Relaxed structures: Cr3Si

In Cr3Si, one Cr atom in 24 was replaced by Y or Er. All runs used one cell of 32 atoms, in which the atoms and the lattice relaxed.

Y substituting for Cr in Cr3Si (Pm-3n), 1 in 24, relaxed in r2SCAN (our DFT code):
{"group": "I-4m2", "cell": {"a": 9.09, "c": 9.04}, "sites": [["Cr", "2a", 0, 0, 0], ["Cr", "2b", 0, 0, 0.5], ["Cr", "2c", 0, 0.5, 0.25], ["Cr", "4e", 0, 0, 0.2529], ["Cr", "4f", 0, 0.5, 0.0116], ["Cr", "16j", 0.1264, 0.2514, 0.1265], ["Cr", "16j", 0.1273, 0.2439, 0.6227], ["Si", "8i", 0, 0.238, 0.8799], ["Si", "8i", 0, 0.249, 0.3745], ["Y", "2d", 0, 0.5, 0.75]]}

Y substituting for Cr in Cr3Si (Pm-3n), 1 in 24, relaxed in PBEsol (our DFT code):
{"group": "I-4m2", "cell": {"a": 9.054, "c": 9.007}, "sites": [["Cr", "2a", 0, 0, 0], ["Cr", "2b", 0, 0, 0.5], ["Cr", "2c", 0, 0.5, 0.25], ["Cr", "4e", 0, 0, 0.2528], ["Cr", "4f", 0, 0.5, 0.0106], ["Cr", "16j", 0.1261, 0.2511, 0.1266], ["Cr", "16j", 0.1269, 0.244, 0.6228], ["Si", "8i", 0, 0.2386, 0.8798], ["Si", "8i", 0, 0.2494, 0.3747], ["Y", "2d", 0, 0.5, 0.75]]}

Y substituting for Cr in Cr3Si (Pm-3n), 1 in 24, relaxed in mBEEF (VASP):
{"group": "I-4m2", "cell": {"a": 9.017, "c": 8.966}, "sites": [["Cr", "2a", 0, 0, 0], ["Cr", "2b", 0, 0, 0.5], ["Cr", "2c", 0, 0.5, 0.25], ["Cr", "4e", 0, 0, 0.2536], ["Cr", "4f", 0, 0.5, 0.015], ["Cr", "16j", 0.1271, 0.2518, 0.1266], ["Cr", "16j", 0.1282, 0.2437, 0.623], ["Si", "8i", 0, 0.2378, 0.88], ["Si", "8i", 0, 0.2485, 0.3747], ["Y", "2d", 0, 0.5, 0.75]]}

Y substituting for Cr in Cr3Si (Pm-3n), 1 in 24, relaxed in HSE06 (our DFT code):
{"group": "I-4m2", "cell": {"a": 9.031, "c": 8.987}, "sites": [["Cr", "2a", 0, 0, 0], ["Cr", "2b", 0, 0, 0.5], ["Cr", "2c", 0, 0.5, 0.25], ["Cr", "4e", 0, 0, 0.2531], ["Cr", "4f", 0, 0.5, 0.015], ["Cr", "16j", 0.1268, 0.2524, 0.1266], ["Cr", "16j", 0.1274, 0.2443, 0.6229], ["Si", "8i", 0, 0.2372, 0.8804], ["Si", "8i", 0, 0.2471, 0.3744], ["Y", "2d", 0, 0.5, 0.75]]}

Y substituting for Cr in Cr3Si (Pm-3n), 1 in 24, relaxed in HISS (our DFT code):
{"group": "I-4m2", "cell": {"a": 8.99, "c": 8.936}, "sites": [["Cr", "2a", 0, 0, 0], ["Cr", "2b", 0, 0, 0.5], ["Cr", "2c", 0, 0.5, 0.25], ["Cr", "4e", 0, 0, 0.2528], ["Cr", "4f", 0, 0.5, 0.018], ["Cr", "16j", 0.1265, 0.2535, 0.1268], ["Cr", "16j", 0.1271, 0.245, 0.623], ["Si", "8i", 0, 0.236, 0.8805], ["Si", "8i", 0, 0.2444, 0.3744], ["Y", "2d", 0, 0.5, 0.75]]}
